Crystal record: Mn2Re2O7 (I41/amd)

The starting structure is that of Cd2Re2O7 (Fd-3m), with Cd replaced by Mn.

Method
VASP relaxed the atoms and the lattice in PBE+U, with PBE PAW potentials (O, Mn_pv, Re), a 520 eV cutoff, Gaussian smearing of 0.05 eV, U = 3.9 eV on Mn d and 4×4×4 k-points along the computed cell's own vectors. r2SCAN was run once at that geometry, with no U, from the same starting spins. The spins are collinear and spin–orbit coupling is left out, so no moment has an orbital part. An atom's moment is the part within a sphere round it, so the atoms' moments needn't add up to the cell's. In a test, such moments on V to Ni lay typically 0.2 to 0.4 μB from measured ordered moments. In a test, a search of spin orders like the one below ended with antiparallel spins for three in four known antiferromagnets, and with parallel ones for seven in eight ferromagnets.

Computing times, on virtual CPUs of a shared server
Method | k-points | Work | Runs | Total CPU time
PBE+U (VASP) | 4×4×4 | 1 cell of 22 atoms, relaxed | 8 | 4.1 h
r2SCAN (VASP) | 4×4×4 | 1 cell of 22 atoms, fixed geometry | 1 | 46 min
A total includes any relaxation, mostly from another method's geometry, and further runs for band edges, spin states, other properties or references, whose cells and meshes can differ.

A machine-learned potential finds that the relaxed structure, once disturbed, distorts and gains about 17 meV per atom or more. The relaxed crystal lies within 0.1 Å of the higher symmetry Fd-3m. In a test of crystals so near a higher symmetry, about one in twenty had stopped over 1 meV per atom short of its minimum. In a metal, r2SCAN tends to overstate moments. The PBE+U formation energy is against the pure elements, each relaxed by the same method but with no U on Mn. It includes the fitted corrections of Wang et al. (2021) that the Materials Project uses: −0.687 eV for each O and −1.668 eV for each Mn. In a test on known compounds, such values lay typically 0.05 eV per atom from measured enthalpies, and over 0.18 in one case of ten. It doesn't show whether the crystal is stable against other compounds.

Structure
The crystal is tetragonal (I41/amd). Its 22-atom cell in fractional coordinates:
a, b, c = 7.207, 7.227, 7.227 Å; α, β, γ = 59.81°, 60.09°, 60.09°
O 0.5 0.5 0.5
O 0.75 0.75 0.75
O 0.8048 0.8048 0.1952
O 0.0548 0.0548 0.4452
O 0.1952 0.8048 0.1952
O 0.2014 0.7986 0.7986
O 0.7986 0.2014 0.2014
O 0.8048 0.1952 0.8048
O 0.1952 0.1952 0.8048
O 0.4514 0.0486 0.0486
O 0.0486 0.4514 0.4514
O 0.4452 0.4452 0.0548
O 0.4452 0.0548 0.4452
O 0.0548 0.4452 0.0548
Mn 0.625 0.125 0.625
Mn 0.625 0.625 0.125
Mn 0.125 0.625 0.625
Mn 0.625 0.625 0.625
Re 0.125 0.625 0.125
Re 0.125 0.125 0.625
Re 0.625 0.125 0.125
Re 0.125 0.125 0.125

Spin moments in μB, in the same order of atoms:
PBE+U: 0.00 0.00 0.00 0.00 0.00 0.01 −0.01 0.00 0.00 −0.01 0.01 0.00 0.00 0.00 −4.64 −4.64 4.64 4.64 −0.98 −0.98 0.98 0.98
r2SCAN: 0.00 0.00 0.00 0.00 0.00 0.00 0.00 0.00 0.00 0.00 0.00 0.00 0.00 0.00 −4.55 −4.55 4.55 4.55 −1.33 −1.33 1.33 1.33

Results
Property | Method and value
Net spin moment of the 22-atom cell | PBE+U gives 0.02 μB, r2SCAN gives 0.01 μB
Formation energy | PBE+U gives −1.892 eV/atom
Volume | PBE+U gives 12.10 Å³ per atom

In PBE+U the state given has antiparallel spins that cancel, and no gap or one of under 0.1 eV. Its spins started with sizes of 5 μB on Mn and 1 μB on Re. The crystal was first relaxed from a start with parallel spins, and two other patterns of signs were then tried at that geometry. The lower lay 7 meV per atom of Mn or Re below the first state, so it was relaxed in its turn and is the one given. The first had parallel spins, with a net moment of 23.27 μB for this cell. So small a difference leaves the true order open. The relaxation kept the symmetry of the atoms and their starting spins. Any distortions of under 0.02 Å were then averaged out. The crystal started in the space group Fd-3m and ended in I41/amd. That change may belong to this one state at 0 K, and need not be seen in a sample.